Computed properties of LuScNiGa (I4/mmm)

LuScNiGa was built from Sc2CoGa (P4/mmm) by replacing Co by Ni, then replacing 50% of the Sc by Lu in an ordered pattern.

We optimised the atoms and lattice with plane-wave r2SCAN in VASP, keeping the symmetry. We then ran BEEF-vdW (VASP) on the result. For comparison we relaxed it with PBEsol (VASP) and the machine-learned potential SevenNet-0.

Computing times, on virtual CPUs of a shared Intel Xeon server
Method | k-points | One run
r2SCAN (VASP) | 8×8×8 | not given
r2SCAN (GPAW) | 8×8×8 | 33 min on 8 CPUs
PBEsol (VASP) | 8×8×8 | not given
BEEF-vdW (VASP) | 8×8×8 | not given
SevenNet-0 | n/a | under 1 s on 1 CPU
One run is the wall time to compute the 8-atom cell from scratch, at fixed geometry with those k-points, plus any analysis of its bands, orbitals and charges, which differs between methods.

The properties listed below are for a state with no moment on Ni. BEEF-vdW is a GGA with nonlocal correlation for dispersion forces, fitted with surface chemistry in mind. The density of states is a broadened average over interpolated bands, and can be 20% or more from the value at the Fermi level itself.

The crystal is tetragonal (I4/mmm). Its primitive cell in fractional coordinates:
a, b, c = 4.65, 4.65, 7.532 Å; α, β, γ = 107.98°, 107.98°, 90°
Lu 0.1131 0.1131 0.2262
Lu 0.3869 0.3869 0.7738
Sc 0.6176 0.6176 0.2351
Sc 0.8824 0.8824 0.7649
Ni 0 0.5 0
Ni 0.5 0 0
Ga 0.25 0.75 0.5
Ga 0.75 0.25 0.5

Method | Formation energy (eV/atom) | Volume per atom (Å³) | Bulk modulus (GPa) | Density of states within 0.4 eV of E_F (states/eV per atom)
r2SCAN | −0.553 | 18.32 | n/a | 0.55
PBEsol | −0.541 | 17.84 | n/a | 0.60
SevenNet-0 | −0.555 | 18.45 | 78 | n/a
BEEF-vdW | n/a | n/a | n/a | 0.62

It has no band gap in r2SCAN.

At 0 K, SevenNet-0 finds it unstable, with imaginary vibration in a supercell of 64 atoms (down to 37i cm⁻¹). Its r2SCAN energy of mixing from Sc2NiGa and Lu2NiGa in the P4/mmm structure is +12 meV/atom.